Relaxed structures: MnPd3

Films of MnPd3 with (111) faces were cut to different thicknesses. Each has the bulk's composition, and bare surfaces. The in-plane lattice was held at the bulk's, and all atoms relaxed.

MnPd3 (Pm-3m), spin-polarized, relaxed in PBEsol:
{"group": "Pm-3m", "cell": {"a": 3.853}, "sites": [["Mn", "1a", 0, 0, 0], ["Pd", "3c", 0, 0.5, 0.5]]}

The (111) surface of MnPd3 (Pm-3m), 4.4 Å film, spin-polarized, relaxed in PBEsol:
8
Lattice="5.4483 0 0 -2.7241 4.7183 0 0 0 15.2242" pbc="T T F"
Pd 0 1.582 6.496
Pd -1.354 3.927 6.496
Pd 1.354 3.927 6.496
Mn 2.724 1.573 6.606
Mn 0 3.146 8.618
Pd 1.37 0.791 8.729
Pd 4.078 0.791 8.729
Pd 2.724 3.136 8.729

The (111) surface of MnPd3 (Pm-3m), 6.7 Å film, spin-polarized, relaxed in PBEsol:
12
Lattice="5.4483 0 0 -2.7241 4.7183 0 0 0 17.4485" pbc="T T F"
Pd 0 1.587 6.5
Mn 2.724 1.573 6.544
Pd -1.35 3.925 6.5
Pd 1.35 3.925 6.5
Pd 1.362 0.786 8.724
Pd 4.086 0.786 8.724
Mn 0 3.146 8.724
Pd 2.724 3.146 8.724
Mn 0 0 10.904
Pd -1.35 2.366 10.948
Pd 1.35 2.366 10.948
Pd 0 4.704 10.948

The (111) surface of MnPd3 (Pm-3m), 8.9 Å film, spin-polarized, relaxed in PBEsol:
16
Lattice="5.4483 0 0 -2.7241 4.7183 0 0 0 19.6727" pbc="T T F"
Pd 0 1.582 6.498
Pd -1.354 3.927 6.498
Pd 1.354 3.927 6.498
Mn 2.724 1.573 6.573
Pd 1.359 0.784 8.729
Pd 4.09 0.784 8.729
Mn 0 3.146 8.681
Pd 2.724 3.15 8.729
Pd -1.359 2.361 10.944
Pd 1.359 2.361 10.944
Pd 0 4.714 10.944
Mn 0 0 10.992
Mn 2.724 1.573 13.099
Pd 0 1.564 13.175
Pd -1.37 3.936 13.175
Pd 1.37 3.936 13.175

The (111) surface of MnPd3 (Pm-3m), 11.1 Å film, spin-polarized, relaxed in PBEsol:
20
Lattice="5.4483 0 0 -2.7241 4.7183 0 0 0 21.897" pbc="T T F"
Pd 0 1.584 6.503
Pd -1.352 3.926 6.503
Pd 1.352 3.926 6.503
Mn 2.724 1.573 6.571
Pd 1.359 0.785 8.73
Pd 4.089 0.785 8.73
Mn 0 3.146 8.7
Pd 2.724 3.149 8.73
Mn 0 0 10.948
Pd 2.724 0 10.948
Pd -1.362 2.359 10.948
Pd 1.362 2.359 10.948
Pd 0 1.569 13.167
Mn 2.724 1.573 13.197
Pd -1.365 3.934 13.167
Pd 1.365 3.934 13.167
Mn 0 3.146 15.326
Pd 1.372 0.792 15.394
Pd 4.077 0.792 15.394
Pd 2.724 3.134 15.394
